Relaxed structures: InGaAs2

In InGaAs2, one As atom in 16 was replaced by Si or Ge. All runs used one cell of 32 atoms, in which the atoms and the lattice relaxed.

Si substituting for As in InGaAs2 (P-4m2), 1 in 16, relaxed in LDA (GPAW):
{"group": "Fmm2", "cell": {"a": 16.398, "b": 16.411, "c": 11.703}, "sites": [["As", "4a", 0, 0, 0.4913], ["As", "8b", 0.25, 0.25, 0.4908], ["As", "8c", 0, 0.2497, 0.9922], ["As", "8d", 0.2499, 0, 0.99], ["As", "16e", 0.1241, 0.1254, 0.2589], ["As", "16e", 0.1257, 0.1246, 0.7591], ["Ga", "8d", 0.1222, 0, 0.8782], ["Ga", "8d", 0.1248, 0, 0.3747], ["Ga", "16e", 0.1246, 0.2497, 0.875], ["In", "8c", 0, 0.121, 0.1219], ["In", "8c", 0, 0.1251, 0.6261], ["In", "16e", 0.2494, 0.1248, 0.1247], ["Si", "4a", 0, 0, 0.9899]]}

Ge substituting for As in InGaAs2 (P-4m2), 1 in 16, relaxed in LDA (GPAW):
{"group": "Fmm2", "cell": {"a": 16.414, "b": 16.425, "c": 11.713}, "sites": [["As", "4a", 0, 0, 0.5086], ["As", "8b", 0.25, 0.25, 0.0092], ["As", "8c", 0, 0.2498, 0.008], ["As", "8d", 0.2498, 0, 0.5098], ["As", "16e", 0.1244, 0.1254, 0.7407], ["As", "16e", 0.1258, 0.1248, 0.2412], ["Ga", "8d", 0.1235, 0, 0.123], ["Ga", "8d", 0.1247, 0, 0.6252], ["Ga", "16e", 0.1248, 0.2496, 0.1249], ["Ge", "4a", 0, 0, 0.0105], ["In", "8c", 0, 0.1222, 0.8767], ["In", "8c", 0, 0.125, 0.374], ["In", "16e", 0.2493, 0.1249, 0.8754]]}
